Relaxed structures: Sc4BiTe2Se

One point defect at a time was put into Sc4BiTe2Se: Bi-on-Sc antisite (next to 2 Bi, 1 Se and 3 Te); Te vacancy (site 1 of 2); B interstitial. The perfect cell has 32 atoms. Its lattice was held, and the atoms relaxed.

Sc4BiTe2Se (P2/m), relaxed in r2SCAN:
{"group": "P2/m", "cell": {"a": 7.141, "b": 4.096, "c": 7.142, "beta": 109.34}, "sites": [["Bi", "1a", 0, 0, 0], ["Sc", "2m", 0.2773, 0, 0.7773], ["Sc", "2n", 0.265, 0.5, 0.234], ["Se", "1e", 0.5, 0.5, 0], ["Te", "1f", 0, 0.5, 0.5], ["Te", "1g", 0.5, 0, 0.5]]}

A neutral Bi-on-Sc antisite (next to 2 Bi, 1 Se and 3 Te) in Sc4BiTe2Se (P2/m), 32-atom cell, relaxed in r2SCAN:
32
Lattice="4.7812 0 6.735 -7.1418 8.1922 0.0045 -7.1418 -8.1922 0.0045" pbc="T T T"
Te -10.999 2.048 0.207
Sc -6.03 -2.096 1.723
Sc -6.03 6.193 1.723
Sc -9.176 -4.331 1.849
Sc -9.348 0 1.756
Sc -2.034 0.235 1.844
Sc -6.1 2.048 1.82
Sc -9.348 4.096 1.756
Bi -6.725 -6.144 2.159
Se -8.262 -2.102 3.326
Se -1.12 -1.994 3.322
Te -4.703 0.011 3.292
Se -8.286 2.048 3.341
Te -4.703 4.085 3.292
Te -4.557 -3.96 3.386
Te -11.699 -0.136 3.39
Se -1.896 2.048 3.878
Sc -7.183 -4.328 4.686
Sc -0.041 0.232 4.681
Sc -3.33 -6.144 4.867
Sc -7.141 -0.006 4.867
Sc -7.141 4.102 4.867
Sc -3.463 -1.891 5.013
Sc -3.463 5.987 5.013
Sc -3.95 2.048 5.373
Bi -2.273 -4.022 6.565
Bi -9.415 -0.074 6.57
Te -5.897 -2.116 6.72
Te 1.245 -1.98 6.715
Bi -2.245 0.023 6.731
Te 1.296 2.048 6.662
Bi -2.245 4.073 6.731

A neutral Bi-on-Sc antisite (next to 2 Bi, 1 Se and 3 Te) in Sc4BiTe2Se (P2/m), 32-atom cell, relaxed in PBEsol (doubtful: this method may have relaxed the cell to another structure than the given one):
32
Lattice="4.7191 0 6.6679 -7.0448 8.0674 0.0014 -7.0448 -8.0674 0.0014" pbc="T T T"
Te -10.55 -2.053 0.067
Te -3.505 -1.98 0.066
Te -10.71 2.017 0.089
Bi -6.651 -6.051 1.587
Sc -9.049 -4.204 1.794
Sc -9.221 0.017 1.797
Sc -2.004 0.171 1.793
Sc -6.096 2.017 1.755
Sc -9.221 4.017 1.797
Sc -6.022 -2.008 1.943
Sc -6.022 6.041 1.943
Te -4.559 0.104 3.177
Te -4.559 3.93 3.177
Te -4.599 -4.098 3.307
Se -8.276 -2.041 3.34
Se -1.231 -1.993 3.338
Te -11.643 0.064 3.309
Se -8.201 2.017 3.386
Se -1.467 2.017 3.877
Sc -6.948 -0.045 4.726
Sc -6.948 4.079 4.726
Sc -7.033 -3.957 4.821
Sc -3.583 -1.911 4.825
Sc 0.012 -0.077 4.82
Sc -3.583 5.944 4.825
Sc -3.329 -6.051 5.023
Sc -3.697 2.017 5.198
Bi -2.163 -3.762 6.472
Bi -9.207 -0.272 6.474
Te 1.214 2.017 6.649
Bi -2.267 -0.069 6.651
Bi -2.267 4.103 6.651

A neutral Te vacancy (site 1 of 2) in Sc4BiTe2Se (P2/m), 32-atom cell, relaxed in r2SCAN:
{"group": "C2/m", "cell": {"a": 14.282, "b": 16.384, "c": 8.26, "beta": 125.33}, "sites": [["Bi", "8j", 0.2472, 0.3764, 0.9922], ["Sc", "4i", 0.2266, 0, 0.2286], ["Sc", "4i", 0.232, 0.5, 0.2302], ["Sc", "8j", 0.0006, 0.128, 0.7717], ["Sc", "8j", 0.0012, 0.3704, 0.2161], ["Sc", "8j", 0.2369, 0.253, 0.2361], ["Se", "2a", 0, 0, 0], ["Se", "2b", 0, 0.5, 0], ["Se", "4g", 0, 0.2482, 0], ["Te", "2c", 0, 0, 0.5], ["Te", "4h", 0, 0.2538, 0.5], ["Te", "8j", 0.2492, 0.3758, 0.5016]]}

A neutral Te vacancy (site 1 of 2) in Sc4BiTe2Se (P2/m), 32-atom cell, relaxed in PBEsol:
{"group": "C2/m", "cell": {"a": 14.09, "b": 16.135, "c": 8.169, "beta": 125.28}, "sites": [["Bi", "8j", 0.2474, 0.1236, 0.0017], ["Sc", "4i", 0.2262, 0.5, 0.7231], ["Sc", "4i", 0.2318, 0, 0.7313], ["Sc", "8j", 0.0002, 0.3721, 0.2717], ["Sc", "8j", 0.0018, 0.1296, 0.2863], ["Sc", "8j", 0.2369, 0.2476, 0.7356], ["Se", "2c", 0, 0, 0.5], ["Se", "2d", 0, 0.5, 0.5], ["Se", "4h", 0, 0.2515, 0.5], ["Te", "2b", 0, 0.5, 0], ["Te", "4g", 0, 0.2463, 0], ["Te", "8j", 0.2494, 0.1242, 0.4971]]}

A neutral B interstitial in Sc4BiTe2Se (P2/m), 32-atom cell, relaxed in r2SCAN:
33
Lattice="4.7812 0 6.735 -7.1418 8.1922 0.0045 -7.1418 -8.1922 0.0045" pbc="T T T"
Bi -7.188 -4.192 0.032
Bi -7.188 -0.028 0.032
Te -10.424 -2.11 0.072
Bi -0.288 -0.022 0.11
Bi -7.43 3.994 0.115
Sc -5.908 -2.11 1.628
Sc -5.989 -6.204 1.749
Sc -5.989 1.983 1.749
Sc -5.809 6.082 1.693
Sc -9.468 0.064 1.887
Sc -2.326 3.908 1.883
Sc -2.445 -4.183 2.052
Sc -2.445 -0.038 2.052
Se -8.274 -2.11 3.09
Se -1.097 -2.11 3.306
Te 2.33 -0.008 3.404
Se -8.221 1.939 3.406
Se -1.079 2.033 3.402
Te -4.812 3.98 3.408
Te -4.936 -4.121 3.515
Te -4.936 -0.099 3.515
Sc -3.393 6.082 4.72
Sc -3.339 -6.154 4.821
Sc -3.339 1.934 4.821
Sc -0.191 -4.147 4.918
Sc -3.287 -2.11 4.892
Sc -0.191 -0.073 4.918
Sc -7.464 -0.463 5.145
Sc -0.322 4.435 5.14
B -1.673 6.082 6.238
Te 1.26 -2.11 6.716
Te -5.947 1.99 6.732
Te 1.195 1.982 6.727

A neutral B interstitial in Sc4BiTe2Se (P2/m), 32-atom cell, relaxed in PBEsol:
33
Lattice="4.7191 0 6.6679 -7.0448 8.0674 0.0014 -7.0448 -8.0674 0.0014" pbc="T T T"
Bi -7.122 -4.112 0.044
Te -10.268 -2.078 0.042
Bi -7.122 -0.044 0.044
Bi -0.312 -0.03 0.126
Bi -7.356 3.942 0.127
Sc -5.774 -2.078 1.618
Sc -5.863 -6.095 1.708
Sc -5.863 1.939 1.708
Sc -5.678 5.989 1.683
Sc -9.38 0.062 1.895
Sc -2.336 3.849 1.893
Sc -2.449 -4.126 2.051
Sc -2.449 -0.03 2.051
Se -8.137 -2.078 3.041
Se -1.062 -2.078 3.233
Te 2.272 0.004 3.397
Se -8.082 1.912 3.366
Se -1.037 1.999 3.364
Te -4.773 3.907 3.399
Te -4.896 -4.066 3.509
Te -4.896 -0.09 3.509
Sc -3.329 5.989 4.621
Sc -3.279 -6.061 4.76
Sc -3.227 -2.078 4.791
Sc -3.279 1.905 4.76
Sc -0.2 -4.059 4.883
Sc -0.2 -0.097 4.883
Sc -7.378 -0.425 5.079
Sc -0.333 4.337 5.078
B -1.643 5.989 6.174
Te 1.293 -2.078 6.637
Te 1.207 1.949 6.625
Te -5.838 1.963 6.627
